Relaxed structures: Pb2TiBiO6

In Pb2TiBiO6 at 4 GPa, every Bi atom was replaced by As or Ta. Each began in the structure of Pb2TiBiO6, and the atoms and the lattice relaxed at 4 GPa within its symmetry.

Pb2TiBiO6 (Fm-3m), at 4 GPa, relaxed in r2SCAN (VASP):
{"group": "Fm-3m", "cell": {"a": 8.198}, "sites": [["Bi", "4b", 0, 0, 0.5], ["O", "24e", 0, 0, 0.2363], ["Pb", "8c", 0.25, 0.25, 0.25], ["Ti", "4a", 0, 0, 0]]}

Pb2TiBiO6 (Fm-3m), at 4 GPa, relaxed in LAK (VASP):
{"group": "Fm-3m", "cell": {"a": 8.266}, "sites": [["Bi", "4b", 0, 0, 0.5], ["O", "24e", 0, 0, 0.2364], ["Pb", "8c", 0.25, 0.25, 0.25], ["Ti", "4a", 0, 0, 0]]}

Pb2TiAsO6 (Fm-3m), at 4 GPa, relaxed in r2SCAN (VASP):
{"group": "Fm-3m", "cell": {"a": 7.831}, "sites": [["As", "4b", 0, 0, 0.5], ["O", "24e", 0, 0, 0.251], ["Pb", "8c", 0.25, 0.25, 0.25], ["Ti", "4a", 0, 0, 0]]}

Pb2TiAsO6 (Fm-3m), at 4 GPa, relaxed in PBEsol (Quantum ESPRESSO):
{"group": "Fm-3m", "cell": {"a": 7.805}, "sites": [["As", "4b", 0, 0, 0.5], ["O", "24e", 0, 0, 0.2497], ["Pb", "8c", 0.25, 0.25, 0.25], ["Ti", "4a", 0, 0, 0]]}

Pb2TiAsO6 (Fm-3m), at 4 GPa, relaxed in LAK (VASP):
{"group": "Fm-3m", "cell": {"a": 7.889}, "sites": [["As", "4b", 0, 0, 0.5], ["O", "24e", 0, 0, 0.2514], ["Pb", "8c", 0.25, 0.25, 0.25], ["Ti", "4a", 0, 0, 0]]}

Pb2TiTaO6 (Fm-3m), at 4 GPa, relaxed in r2SCAN (VASP):
{"group": "Fm-3m", "cell": {"a": 7.956}, "sites": [["O", "24e", 0, 0, 0.2494], ["Pb", "8c", 0.25, 0.25, 0.25], ["Ta", "4b", 0, 0, 0.5], ["Ti", "4a", 0, 0, 0]]}

Pb2TiTaO6 (Fm-3m), at 4 GPa, relaxed in LAK (VASP):
{"group": "Fm-3m", "cell": {"a": 8.021}, "sites": [["O", "24e", 0, 0, 0.2502], ["Pb", "8c", 0.25, 0.25, 0.25], ["Ta", "4b", 0, 0, 0.5], ["Ti", "4a", 0, 0, 0]]}
